Relaxed structures: Y2Sc2InN5

One point defect at a time was put into Y2Sc2InN5: Sc vacancy (site 1 of 2); Y-on-Sc antisite (site 1 of 2); Sc-on-Y antisite (site 1 of 2). The perfect cell has 30 atoms. Its lattice was held, and the atoms relaxed.

A neutral Sc vacancy (site 1 of 2) in Y2Sc2InN5 (R3m), 30-atom cell, spin-polarized, relaxed in r2SCAN (VASP):
29
Lattice="-5.0023 -2.8881 0 -5.0023 2.8881 0 1.6674 -0.9627 -13.453" pbc="T T T"
Sc -8.336 -0.963 -13.322
Sc -5.002 -0.964 -13.322
N -4.862 -2.808 -11.973
N -6.669 -0.161 -11.973
N -3.474 0.08 -11.972
Sc -3.286 -1.897 -10.847
Sc -1.667 0.907 -10.847
Sc -5.049 0.99 -10.847
N -1.667 -0.963 -9.569
N -5.003 -0.963 -9.514
N -3.335 1.926 -9.514
In -4.992 -2.882 -8.205
In -6.67 -0.012 -8.205
In -3.346 0.006 -8.202
N -3.33 -1.92 -6.853
N -5.006 0.965 -6.853
N -1.67 0.956 -6.853
Y -5.014 -0.969 -5.455
Y -1.656 -0.969 -5.459
Y -8.337 -0.949 -5.455
N -6.67 0 -4.047
N -3.336 0.001 -4.022
N 0 0 -4.047
Y -3.335 -1.888 -2.537
Y -4.97 0.944 -2.538
Y -1.7 0.945 -2.537
N -5.143 -1.044 -1.229
N -1.526 -1.044 -1.226
N -8.337 -0.8 -1.229

A neutral Sc vacancy (site 1 of 2) in Y2Sc2InN5 (R3m), 30-atom cell, spin-polarized, relaxed in PBEsol (VASP) (doubtful):
29
Lattice="-4.9716 -2.8703 0 -4.9716 2.8703 0 1.6572 -0.9568 -13.3415" pbc="T T T"
Sc -4.971 -0.957 -13.22
Sc -3.314 1.913 -13.22
N -4.828 -2.787 -11.873
N -6.629 -0.166 -11.873
N -3.459 0.083 -11.873
Sc -3.267 -1.885 -10.766
Sc -1.658 0.901 -10.766
Sc -5.019 0.984 -10.766
N -1.658 -0.956 -9.506
N -4.973 -0.956 -9.446
N -3.315 1.915 -9.446
In -4.962 -2.864 -8.139
In -6.629 -0.012 -8.139
In -3.325 0.006 -8.136
N -3.308 -1.908 -6.79
N -1.659 0.949 -6.79
N -4.975 0.959 -6.79
Y -4.983 -0.964 -5.403
Y -1.646 -0.963 -5.406
Y -8.286 -0.943 -5.403
N -4.97 -2.87 -4.015
N -6.628 -0.001 -4.015
N -3.315 0 -3.996
Y -3.314 -1.872 -2.502
Y -4.935 0.936 -2.503
Y -1.693 0.936 -2.502
N -5.115 -1.04 -1.213
N -1.513 -1.04 -1.213
N -8.286 -0.791 -1.213

A neutral Y-on-Sc antisite (site 1 of 2) in Y2Sc2InN5 (R3m), 30-atom cell, relaxed in r2SCAN (VASP):
30
Lattice="-5.0023 -2.8881 0 -5.0023 2.8881 0 1.6674 -0.9627 -13.453" pbc="T T T"
Sc -5.002 -0.963 -13.324
Y -1.668 -0.963 -13.308
Sc -3.335 1.925 -13.324
N -4.945 -2.855 -12.022
N -6.67 -0.066 -12.022
N -3.392 0.033 -12.022
Sc -6.67 -1.899 -10.728
Sc -3.358 -1.938 -10.728
Sc -4.98 0.95 -10.728
N -5.002 -0.963 -9.524
N -1.667 -0.963 -9.536
N -3.335 1.925 -9.524
In -6.67 0.005 -8.174
In -3.33 -0.003 -8.174
In -0.005 -0.003 -8.174
N -3.335 -1.926 -6.86
N -5.002 0.963 -6.86
N -1.667 0.963 -6.86
Y -5.002 -0.963 -5.479
Y -1.668 -0.963 -5.476
Y -3.335 1.925 -5.479
N -6.67 0 -4.06
N -3.335 0 -4.061
N 0 0 -4.06
Y -6.666 -1.923 -2.616
Y -3.335 -1.929 -2.616
Y -5.006 0.965 -2.616
N -5.039 -0.984 -1.207
N -1.631 -0.984 -1.207
N -8.337 -0.921 -1.207

A neutral Y-on-Sc antisite (site 1 of 2) in Y2Sc2InN5 (R3m), 30-atom cell, relaxed in PBEsol (VASP):
30
Lattice="-4.9716 -2.8703 0 -4.9716 2.8703 0 1.6572 -0.9568 -13.3415" pbc="T T T"
Sc -4.972 -0.957 -13.21
Y -1.657 -0.957 -13.194
Sc -3.314 1.914 -13.21
N -4.913 -2.837 -11.926
N -6.629 -0.067 -11.926
N -3.373 0.034 -11.926
Sc -6.629 -1.888 -10.639
Sc -3.336 -1.926 -10.639
Sc -4.95 0.944 -10.639
N -4.972 -0.957 -9.459
N -1.657 -0.957 -9.473
N -3.314 1.914 -9.459
In -6.629 0.005 -8.106
In -3.31 -0.002 -8.106
In -0.004 -0.003 -8.106
N -3.315 -1.914 -6.798
N -4.971 0.957 -6.798
N -1.657 0.957 -6.798
Y -4.971 -0.957 -5.43
Y -1.657 -0.957 -5.428
Y -3.314 1.913 -5.43
N -6.629 0 -4.026
N -3.314 0 -4.028
N 0 0 -4.026
Y -6.626 -1.912 -2.589
Y -3.314 -1.916 -2.589
Y -4.974 0.958 -2.589
N -5.007 -0.977 -1.196
N -1.622 -0.977 -1.196
N -8.286 -0.916 -1.196

A neutral Sc-on-Y antisite (site 1 of 2) in Y2Sc2InN5 (R3m), 30-atom cell, relaxed in r2SCAN (VASP):
30
Lattice="-5.0023 -2.8881 0 -5.0023 2.8881 0 1.6674 -0.9627 -13.453" pbc="T T T"
Sc -1.667 -0.989 -13.353
Sc -8.315 -0.95 -13.353
Sc -5.025 -0.95 -13.353
N -6.67 0 -12.082
N -3.335 0 -12.084
N 0 0 -12.084
Sc -3.341 -1.922 -10.773
Sc -4.996 0.966 -10.774
Sc -1.667 0.955 -10.774
N -5.002 -0.963 -9.551
N -1.668 -0.962 -9.551
N -3.335 1.925 -9.551
In -6.669 -0.001 -8.175
In -3.335 0.001 -8.172
In -0.001 -0.001 -8.172
N -3.335 -1.925 -6.836
N -5.002 0.963 -6.836
N -1.667 0.963 -6.836
Y -8.337 -0.956 -5.432
Y -4.997 -0.966 -5.432
Y -1.673 -0.966 -5.432
N -4.966 -2.867 -3.996
N -6.706 0.021 -3.996
N -3.335 -0.042 -3.996
Sc -3.335 -1.925 -2.585
Y -5.002 0.963 -2.58
Y -1.667 0.963 -2.58
N -4.948 -0.994 -1.212
N -1.722 -0.994 -1.212
N -8.337 -0.9 -1.212

A neutral Sc-on-Y antisite (site 1 of 2) in Y2Sc2InN5 (R3m), 30-atom cell, relaxed in PBEsol (VASP):
30
Lattice="-4.9716 -2.8703 0 -4.9716 2.8703 0 1.6572 -0.9568 -13.3415" pbc="T T T"
Sc -1.657 -0.981 -13.24
Sc -8.265 -0.945 -13.24
Sc -4.993 -0.945 -13.24
N -6.629 0 -11.986
N -3.314 0 -11.989
N 0 0 -11.989
Sc -3.32 -1.91 -10.685
Sc -4.966 0.96 -10.686
Sc -1.657 0.95 -10.686
N -4.971 -0.957 -9.487
N -1.658 -0.957 -9.487
N -3.315 1.914 -9.487
In -6.628 0 -8.106
In -3.314 0.001 -8.103
In -0.001 0 -8.103
N -3.314 -1.914 -6.773
N -4.972 0.957 -6.774
N -1.657 0.957 -6.774
Y -8.286 -0.952 -5.383
Y -4.967 -0.959 -5.383
Y -1.662 -0.959 -5.383
N -4.937 -2.85 -3.962
N -6.664 0.02 -3.962
N -3.314 -0.04 -3.962
Sc -3.314 -1.914 -2.556
Y -4.972 0.957 -2.554
Y -1.657 0.957 -2.554
N -4.916 -0.989 -1.201
N -1.712 -0.989 -1.201
N -8.286 -0.893 -1.201
